Relaxed structures: ZrTiSi

In ZrTiSi, every Zr atom was replaced by V, Hf or Ta. Each began in the structure of ZrTiSi, and the atoms and the lattice relaxed within its symmetry.

ZrTiSi (P4/nmm), relaxed in r2SCAN (our DFT code):
{"group": "P4/nmm", "origin": 2, "cell": {"a": 3.827, "c": 7.334}, "sites": [["Si", "2c", 0.25, 0.25, 0.7124], ["Ti", "2c", 0.25, 0.25, 0.3614], ["Zr", "2a", 0.25, 0.75, 0]]}

ZrTiSi (P4/nmm), relaxed in PBEsol (our DFT code):
{"group": "P4/nmm", "origin": 2, "cell": {"a": 3.779, "c": 7.304}, "sites": [["Si", "2c", 0.25, 0.25, 0.7124], ["Ti", "2c", 0.25, 0.25, 0.3623], ["Zr", "2a", 0.25, 0.75, 0]]}

ZrTiSi (P4/nmm), relaxed in LDA (VASP):
{"group": "P4/nmm", "origin": 2, "cell": {"a": 3.744, "c": 7.275}, "sites": [["Si", "2c", 0.25, 0.25, 0.7111], ["Ti", "2c", 0.25, 0.25, 0.3625], ["Zr", "2a", 0.25, 0.75, 0]]}

ZrTiSi (P4/nmm), relaxed in mBEEF (VASP):
{"group": "P4/nmm", "origin": 2, "cell": {"a": 3.816, "c": 7.319}, "sites": [["Si", "2c", 0.25, 0.25, 0.7135], ["Ti", "2c", 0.25, 0.25, 0.3626], ["Zr", "2a", 0.25, 0.75, 0]]}

ZrTiSi (P4/nmm), relaxed in HSE06 (our DFT code):
{"group": "P4/nmm", "origin": 2, "cell": {"a": 3.811, "c": 7.314}, "sites": [["Si", "2c", 0.25, 0.25, 0.7131], ["Ti", "2c", 0.25, 0.25, 0.3629], ["Zr", "2a", 0.25, 0.75, 0]]}

ZrTiSi (P4/nmm), relaxed in HISS (our DFT code):
{"group": "P4/nmm", "origin": 2, "cell": {"a": 3.823, "c": 7.258}, "sites": [["Si", "2c", 0.25, 0.25, 0.7133], ["Ti", "2c", 0.25, 0.25, 0.362], ["Zr", "2a", 0.25, 0.75, 0]]}

TiVSi (P4/nmm), relaxed in r2SCAN (our DFT code):
{"group": "P4/nmm", "origin": 2, "cell": {"a": 3.523, "c": 6.942}, "sites": [["Si", "2c", 0.25, 0.25, 0.738], ["Ti", "2c", 0.25, 0.25, 0.3622], ["V", "2a", 0.25, 0.75, 0]]}

TiVSi (P4/nmm), relaxed in PBEsol (our DFT code):
{"group": "P4/nmm", "origin": 2, "cell": {"a": 3.497, "c": 6.908}, "sites": [["Si", "2c", 0.25, 0.25, 0.7371], ["Ti", "2c", 0.25, 0.25, 0.3622], ["V", "2a", 0.25, 0.75, 0]]}

TiVSi (P4/nmm), relaxed in LDA (VASP):
{"group": "P4/nmm", "origin": 2, "cell": {"a": 3.466, "c": 6.87}, "sites": [["Si", "2c", 0.25, 0.25, 0.7364], ["Ti", "2c", 0.25, 0.25, 0.3624], ["V", "2a", 0.25, 0.75, 0]]}

TiVSi (P4/nmm), relaxed in mBEEF (VASP):
{"group": "P4/nmm", "origin": 2, "cell": {"a": 3.517, "c": 6.924}, "sites": [["Si", "2c", 0.25, 0.25, 0.7377], ["Ti", "2c", 0.25, 0.25, 0.3625], ["V", "2a", 0.25, 0.75, 0]]}

TiVSi (P4/nmm), relaxed in HSE06 (our DFT code):
{"group": "P4/nmm", "origin": 2, "cell": {"a": 3.505, "c": 6.921}, "sites": [["Si", "2c", 0.25, 0.25, 0.739], ["Ti", "2c", 0.25, 0.25, 0.3633], ["V", "2a", 0.25, 0.75, 0]]}

TiVSi (P4/nmm), relaxed in HISS (our DFT code):
{"group": "P4/nmm", "origin": 2, "cell": {"a": 3.493, "c": 6.899}, "sites": [["Si", "2c", 0.25, 0.25, 0.7395], ["Ti", "2c", 0.25, 0.25, 0.3638], ["V", "2a", 0.25, 0.75, 0]]}

HfTiSi (P4/nmm), relaxed in r2SCAN (our DFT code):
{"group": "P4/nmm", "origin": 2, "cell": {"a": 3.843, "c": 7.193}, "sites": [["Hf", "2a", 0.25, 0.75, 0], ["Si", "2c", 0.25, 0.25, 0.7157], ["Ti", "2c", 0.25, 0.25, 0.3566]]}

HfTiSi (P4/nmm), relaxed in PBEsol (our DFT code):
{"group": "P4/nmm", "origin": 2, "cell": {"a": 3.793, "c": 7.193}, "sites": [["Hf", "2a", 0.25, 0.75, 0], ["Si", "2c", 0.25, 0.25, 0.7149], ["Ti", "2c", 0.25, 0.25, 0.3583]]}

HfTiSi (P4/nmm), relaxed in LDA (VASP):
{"group": "P4/nmm", "origin": 2, "cell": {"a": 3.745, "c": 7.172}, "sites": [["Hf", "2a", 0.25, 0.75, 0], ["Si", "2c", 0.25, 0.25, 0.7137], ["Ti", "2c", 0.25, 0.25, 0.359]]}

HfTiSi (P4/nmm), relaxed in mBEEF (VASP):
{"group": "P4/nmm", "origin": 2, "cell": {"a": 3.795, "c": 7.209}, "sites": [["Hf", "2a", 0.25, 0.75, 0], ["Si", "2c", 0.25, 0.25, 0.7163], ["Ti", "2c", 0.25, 0.25, 0.359]]}

HfTiSi (P4/nmm), relaxed in HSE06 (our DFT code):
{"group": "P4/nmm", "origin": 2, "cell": {"a": 3.843, "c": 7.182}, "sites": [["Hf", "2a", 0.25, 0.75, 0], ["Si", "2c", 0.25, 0.25, 0.7152], ["Ti", "2c", 0.25, 0.25, 0.358]]}

HfTiSi (P4/nmm), relaxed in HISS (our DFT code):
{"group": "P4/nmm", "origin": 2, "cell": {"a": 3.855, "c": 7.108}, "sites": [["Hf", "2a", 0.25, 0.75, 0], ["Si", "2c", 0.25, 0.25, 0.7155], ["Ti", "2c", 0.25, 0.25, 0.3566]]}

TaTiSi (P4/nmm), relaxed in PBEsol (our DFT code):
{"group": "P4/nmm", "origin": 2, "cell": {"a": 3.715, "c": 7.058}, "sites": [["Si", "2c", 0.25, 0.25, 0.7234], ["Ta", "2a", 0.25, 0.75, 0], ["Ti", "2c", 0.25, 0.25, 0.3597]]}

TaTiSi (P4/nmm), relaxed in LDA (VASP):
{"group": "P4/nmm", "origin": 2, "cell": {"a": 3.689, "c": 7.026}, "sites": [["Si", "2c", 0.25, 0.25, 0.7221], ["Ta", "2a", 0.25, 0.75, 0], ["Ti", "2c", 0.25, 0.25, 0.3597]]}

TaTiSi (P4/nmm), relaxed in mBEEF (VASP):
{"group": "P4/nmm", "origin": 2, "cell": {"a": 3.706, "c": 7.077}, "sites": [["Si", "2c", 0.25, 0.25, 0.726], ["Ta", "2a", 0.25, 0.75, 0], ["Ti", "2c", 0.25, 0.25, 0.3621]]}

TaTiSi (P4/nmm), relaxed in HSE06 (our DFT code):
{"group": "P4/nmm", "origin": 2, "cell": {"a": 3.729, "c": 7.075}, "sites": [["Si", "2c", 0.25, 0.25, 0.7243], ["Ta", "2a", 0.25, 0.75, 0], ["Ti", "2c", 0.25, 0.25, 0.3616]]}

TaTiSi (P4/nmm), relaxed in HISS (our DFT code):
{"group": "P4/nmm", "origin": 2, "cell": {"a": 3.72, "c": 7.042}, "sites": [["Si", "2c", 0.25, 0.25, 0.7246], ["Ta", "2a", 0.25, 0.75, 0], ["Ti", "2c", 0.25, 0.25, 0.3618]]}

TaTiSi (P4/nmm), held on the lattice of ZrTiSi, relaxed in r2SCAN (our DFT code):
{"group": "P4/nmm", "origin": 2, "cell": {"a": 3.827, "c": 7.334}, "sites": [["Si", "2c", 0.25, 0.25, 0.7287], ["Ta", "2a", 0.25, 0.75, 0], ["Ti", "2c", 0.25, 0.25, 0.3601]]}

TaTiSi (P4/nmm), held on the lattice of ZrTiSi, relaxed in PBEsol (our DFT code):
{"group": "P4/nmm", "origin": 2, "cell": {"a": 3.779, "c": 7.304}, "sites": [["Si", "2c", 0.25, 0.25, 0.7271], ["Ta", "2a", 0.25, 0.75, 0], ["Ti", "2c", 0.25, 0.25, 0.3604]]}

TaTiSi (P4/nmm), held on the lattice of ZrTiSi, relaxed in LDA (VASP):
{"group": "P4/nmm", "origin": 2, "cell": {"a": 3.744, "c": 7.275}, "sites": [["Si", "2c", 0.25, 0.25, 0.7255], ["Ta", "2a", 0.25, 0.75, 0], ["Ti", "2c", 0.25, 0.25, 0.3608]]}

TaTiSi (P4/nmm), held on the lattice of ZrTiSi, relaxed in mBEEF (VASP):
{"group": "P4/nmm", "origin": 2, "cell": {"a": 3.816, "c": 7.319}, "sites": [["Si", "2c", 0.25, 0.25, 0.7306], ["Ta", "2a", 0.25, 0.75, 0], ["Ti", "2c", 0.25, 0.25, 0.3618]]}

TaTiSi (P4/nmm), held on the lattice of ZrTiSi, relaxed in HSE06 (our DFT code):
{"group": "P4/nmm", "origin": 2, "cell": {"a": 3.811, "c": 7.314}, "sites": [["Si", "2c", 0.25, 0.25, 0.728], ["Ta", "2a", 0.25, 0.75, 0], ["Ti", "2c", 0.25, 0.25, 0.3619]]}

TaTiSi (P4/nmm), held on the lattice of ZrTiSi, relaxed in HISS (our DFT code):
{"group": "P4/nmm", "origin": 2, "cell": {"a": 3.822, "c": 7.259}, "sites": [["Si", "2c", 0.25, 0.25, 0.7283], ["Ta", "2a", 0.25, 0.75, 0], ["Ti", "2c", 0.25, 0.25, 0.3615]]}
